Relaxed structures: InGaAl2P4

The Al and Ga atoms of InGaAl2P4 were arranged in different patterns on the sites that they share. All patterns used one cell of 16 atoms with 6 of these sites, and the atoms and the lattice relaxed.

InGaAl2P4 (Pm), Pm order with 62% unlike pairs, relaxed in PBEsol (VASP):
{"group": "Pm", "cell": {"a": 6.456, "b": 3.92, "c": 6.796, "beta": 90.1}, "sites": [["Al", "1a", 0.4988, 0, 0.663], ["Al", "1a", 0.9993, 0, 0.3317], ["Ga", "1b", 0.5001, 0.5, 0.1715], ["In", "1b", 0.0022, 0.5, 0.8348], ["P", "1a", 0.3698, 0, 0.3317], ["P", "1a", 0.8636, 0, 0.6497], ["P", "1b", 0.3941, 0.5, 0.8356], ["P", "1b", 0.868, 0.5, 0.1819]]}

InGaAl2P4 (Pm), Pm order with 62% unlike pairs, relaxed in LDA (CP2K):
{"group": "Pm", "cell": {"a": 6.418, "b": 3.891, "c": 6.745, "beta": 90.1}, "sites": [["Al", "1a", 0.499, 0, 0.6632], ["Al", "1a", 0.9994, 0, 0.3315], ["Ga", "1b", 0.5001, 0.5, 0.1716], ["In", "1b", 0.0025, 0.5, 0.8348], ["P", "1a", 0.3693, 0, 0.3323], ["P", "1a", 0.8631, 0, 0.6491], ["P", "1b", 0.3944, 0.5, 0.8353], ["P", "1b", 0.8682, 0.5, 0.1823]]}

InGaAl2P4 (Cm), relaxed in PBEsol (VASP):
{"group": "Cm", "cell": {"a": 12.904, "b": 7.838, "c": 9.375, "beta": 133.48}, "sites": [["Al", "2a", 0.3332, 0.5, 0.6677], ["Al", "2a", 0.4187, 0.5, 0.3385], ["Al", "4b", 0.164, 0.2493, 0.829], ["Ga", "2a", 0.3341, 0, 0.667], ["Ga", "2a", 0.4186, 0, 0.338], ["In", "4b", 0.0834, 0.2498, 0.1649], ["P", "2a", 0.0184, 0, 0.6678], ["P", "2a", 0.0191, 0.5, 0.6678], ["P", "2a", 0.1066, 0.5, 0.3494], ["P", "2a", 0.1073, 0, 0.3503], ["P", "4b", 0.28, 0.2498, 0.1656], ["P", "4b", 0.3427, 0.2492, 0.8172]]}

InGaAl2P4 (Cm), relaxed in LDA (CP2K):
{"group": "Cm", "cell": {"a": 12.827, "b": 7.779, "c": 9.313, "beta": 133.52}, "sites": [["Al", "2a", 0.0802, 0.5, 0.6614], ["Al", "2a", 0.1657, 0, 0.3324], ["Al", "4b", 0.335, 0.2492, 0.1709], ["Ga", "2a", 0.0804, 0, 0.6618], ["Ga", "2a", 0.1671, 0.5, 0.3328], ["In", "4b", 0.4188, 0.2501, 0.8354], ["P", "2a", 0.2567, 0.5, 0.6497], ["P", "2a", 0.2569, 0, 0.6501], ["P", "2a", 0.3505, 0, 0.3322], ["P", "2a", 0.351, 0.5, 0.3316], ["P", "4b", 0.0254, 0.2504, 0.1831], ["P", "4b", 0.1145, 0.2501, 0.8345]]}

InGaAl2P4 (P1), relaxed in PBEsol (VASP):
16
Lattice="-6.4506 -3.9187 -0.0035 6.4502 -3.918 0.0035 0.0039 3.9184 6.8048" pbc="T T T"
P 0.851 -5.882 1.239
Al -3.217 -1.961 1.162
P 0.847 -1.957 1.239
Ga 3.224 -1.959 1.172
P -2.385 -3.921 2.258
Al 0.004 -3.922 2.261
P 4.068 -3.917 2.263
Ga 0 0.001 2.26
P 0.885 -3.915 4.42
P 0.877 -0.002 4.419
Al -3.209 0.001 4.51
Al 3.234 0 4.508
P -2.543 -1.961 5.688
In -0.013 -1.959 5.682
P 3.911 -1.956 5.684
In -0.006 1.962 5.678

InGaAl2P4 (P1), relaxed in LDA (CP2K):
16
Lattice="-6.412 -3.8888 -0.0034 6.4122 -3.8891 0.0033 0.0034 3.889 6.7556" pbc="T T T"
P 0.85 -5.834 1.231
Al -3.198 -1.946 1.152
P 0.843 -1.945 1.231
Ga 3.206 -1.945 1.164
P -2.369 -3.888 2.244
Al 0.003 -3.892 2.244
P 4.044 -3.89 2.248
Ga -0.001 0.001 2.242
P 0.883 -3.885 4.384
P 0.875 -0.002 4.386
Al -3.19 0.002 4.478
Al 3.214 0 4.476
P -2.529 -1.946 5.644
In -0.015 -1.946 5.642
P 3.886 -1.941 5.643
In -0.009 1.948 5.637

InGaAl2P4 (Pm), Pm order with 46% unlike pairs, relaxed in PBEsol (VASP):
{"group": "Pm", "cell": {"a": 6.445, "b": 3.917, "c": 6.813, "beta": 90.02}, "sites": [["Al", "1a", 0.4982, 0, 0.6622], ["Al", "1b", 0.4986, 0.5, 0.1715], ["Ga", "1a", 0.0002, 0, 0.3324], ["In", "1b", 0.0019, 0.5, 0.8347], ["P", "1a", 0.3695, 0, 0.3325], ["P", "1a", 0.8641, 0, 0.6492], ["P", "1b", 0.3948, 0.5, 0.8353], ["P", "1b", 0.8686, 0.5, 0.1821]]}

InGaAl2P4 (Pm), Pm order with 46% unlike pairs, relaxed in LDA (CP2K):
{"group": "Pm", "cell": {"a": 6.406, "b": 3.888, "c": 6.764, "beta": 90.02}, "sites": [["Al", "1a", 0.4983, 0, 0.6622], ["Al", "1b", 0.4985, 0.5, 0.1714], ["Ga", "1a", 0.0005, 0, 0.3323], ["In", "1b", 0.0023, 0.5, 0.8349], ["P", "1a", 0.3698, 0, 0.3326], ["P", "1a", 0.8635, 0, 0.6492], ["P", "1b", 0.3952, 0.5, 0.8353], ["P", "1b", 0.8679, 0.5, 0.1821]]}
